Computed properties of Ti7Nb3Si6 (P-62m)

The starting structure is that of Ta3V7Si6 (P-62m), with Ta replaced by Nb and V replaced by Ti.

How was it computed?
VASP relaxed the cell in r2SCAN, with PBE PAW potentials (Si, Ti_sv, Nb_sv), a 450 eV cutoff, Gaussian smearing of 0.1 eV. That geometry also served for rVV10 (Quantum ESPRESSO) and all-electron LDA (VWN) (FLEUR). A copy was also relaxed with the machine-learned potential SevenNet-0.

Computing times, on virtual CPUs of a shared Intel Xeon server
Method | k-points | One run
r2SCAN (VASP) | 5×5×6 | not given
r2SCAN (GPAW) | 5×5×6 | 15 min on 8 CPUs
rVV10 (Quantum ESPRESSO) | 5×5×6 | not given
LDA (VWN) (FLEUR) | 5×5×6 | not given
SCAN (GPAW) | 5×5×6 | 16 min on 8 CPUs
SevenNet-0 | n/a | under 1 s on 1 CPU
One run is the wall time to compute the 16-atom cell from scratch, at fixed geometry with those k-points, plus any analysis of its bands, orbitals and charges, which differs between methods.

The density of states is a broadened average over interpolated bands, and can be 20% or more from the value at the Fermi level itself. The k-mesh alone can make changes of about 3% in the density of states, so its trend here is hardly resolved.

What does the calculation predict?
Property | Method and value
Formation energy (eV/atom) | r2SCAN gives −0.761, SevenNet-0 gives −0.786
Bulk modulus (GPa) | SevenNet-0 gives 146
Density of states within 0.4 eV of E_F (states/eV per atom) | r2SCAN gives 0.79, rVV10 gives 0.87, LDA (VWN) gives 0.87

What is known of its stability?
At 0 K, SevenNet-0 finds no imaginary vibration in a supercell of 32 atoms.

Where are the atoms?
data_Ti7Nb3Si6
_symmetry_space_group_name_H-M 'P-62m'
_symmetry_Int_Tables_number 189
_cell_length_a 7.485
_cell_length_b 7.485
_cell_length_c 5.103
_cell_angle_alpha 90
_cell_angle_beta 90
_cell_angle_gamma 120
loop_
_atom_site_label
_atom_site_fract_x
_atom_site_fract_y
_atom_site_fract_z
Si1 0 0.3937 0.5
Si2 0 0.6035 0
Ti1 0.3333 0.6667 0.2509
Ti2 0 0.7511 0.5
Nb1 0 0.2486 0